Trigonal Ba2SrSi3O9 from first principles

This crystal was built from BaSiO3 (R-3m) by replacing 33.3% of the Ba by Sr in an ordered pattern.

Method
VASP relaxed the cell in HSE06, with PBE PAW potentials (O, Si, Sr_sv, Ba_sv_GW), a 520 eV cutoff, Gaussian smearing of 0.02 eV, 25% exact exchange screened at 0.2 1/Å, and energies, forces and stresses corrected to twice the k-points along each axis by r2SCAN's change. A copy was also relaxed with r2SCAN (VASP) and the machine-learned potential SevenNet-l3i5+D3(BJ).

Computing times, on virtual CPUs of a shared Intel Xeon server
Method | k-points | One run
HSE06 (VASP) | 3×3×3 | 8.5 min on 12 CPUs
r2SCAN (VASP) | 5×5×5 | 6.1 min on 1 CPU
TASK (VASP) | 5×5×5 | 4.2 min on 1 CPU
revTPSS (VASP) | 5×5×5 | 6.2 min on 1 CPU
r2SCANh (VASP) | 3×3×3 | 4.8 min on 12 CPUs
HSE06+BSE (VASP) | 4×4×4 | 11 min on 16 CPUs
SevenNet-l3i5+D3(BJ) | n/a | 1.1 s on 1 CPU
One run is the wall time to compute the 15-atom cell from scratch, at fixed geometry with those k-points, plus any analysis of its bands, orbitals and charges, which differs between methods. Semilocal runs correct the energies, forces and stresses of HSE06 (VASP) for a coarse k-mesh, and a single run's time leaves them out. The time of a method with +BSE in its name includes its semilocal bands and screening, but not the run whose gap it borrows.

The HSE06 k-mesh is coarse, which can put its gap about 0.05 eV off.

Structure
The crystal is trigonal (R-3m). Its primitive cell in POSCAR format:
Ba2SrSi3O9
1.0
2.7323 4.7325 0
-2.7323 4.7325 0
0 -3.155 6.616
O Si Sr Ba
9 3 1 2
Direct
0.5 0.5 0
0 0.5 0
0.5 0 0
0.702 0.2724 0.6765
0.298 0.7276 0.3235
0.702 0.702 0.6765
0.298 0.298 0.3235
0.2724 0.702 0.6765
0.7276 0.298 0.3235
0.5 0.5 0.5
0.3801 0.3801 0.1402
0.6199 0.6199 0.8598
0 0 0
0.2136 0.2136 0.6408
0.7864 0.7864 0.3592

Stability
At 0 K, SevenNet-l3i5+D3(BJ) finds no imaginary vibration in a supercell of 60 atoms. Its HSE06 energy of mixing from BaSiO3 and SrSiO3 in the R-3m structure is +11 meV/atom.

Properties
Property | Method and value
Band gap (eV) | HSE06 gives 5.82, r2SCAN gives 4.72
Formation energy (eV/atom) | HSE06 gives −2.886, r2SCAN gives −3.036, SevenNet-l3i5+D3(BJ) gives −2.852
Volume per atom (Å³) | HSE06 gives 11.41, r2SCAN gives 11.48, SevenNet-l3i5+D3(BJ) gives 11.53
Bulk modulus (GPa) | SevenNet-l3i5+D3(BJ) gives 135

In HSE06 the gap is indirect; the conduction edge is mainly Si s and O s. Excitons were added by the Bethe-Salpeter equation (HSE06+BSE, in VASP), on PBEsol bands moved rigidly to the gap of HSE06. The equation's k-mesh and limited bands can put its refractive index 5% off, or 10% near the absorption edge. HSE06's gap is often 1 to 3 eV too narrow in a wide-gap crystal, and about 1 eV in a thin film, which puts the excitons too low by as much, and an index up to 15% too high. In HSE06+BSE, the mean refractive index at 589 nm is 1.97.